Relaxed structures: Pb2SO5

In Pb2SO5, a fraction x of the S atoms was replaced by Te. Every composition used one cell of 16 atoms with 2 of these sites, and the atoms and the lattice relaxed.

Pb4TeSO10 (Cm), relaxed in PBEsol:
{"group": "Cm", "cell": {"a": 14.006, "b": 5.745, "c": 7.222, "beta": 113.89}, "sites": [["O", "2a", 0.0986, 0, 0.4392], ["O", "2a", 0.1969, 0.5, 0.301], ["O", "2a", 0.2811, 0, 0.6837], ["O", "2a", 0.4178, 0.5, 0.6167], ["O", "4b", 0.15, 0.2112, 0.7612], ["O", "4b", 0.3564, 0.2469, 0.2133], ["O", "4b", 0.4984, 0.2463, 0.0008], ["Pb", "2a", 0.0173, 0.5, 0.2699], ["Pb", "2a", 0.1382, 0, 0.0999], ["Pb", "2a", 0.3542, 0.5, 0.8884], ["Pb", "2a", 0.4821, 0, 0.7459], ["S", "2a", 0.1696, 0, 0.6596], ["Te", "2a", 0.3346, 0.5, 0.345]]}
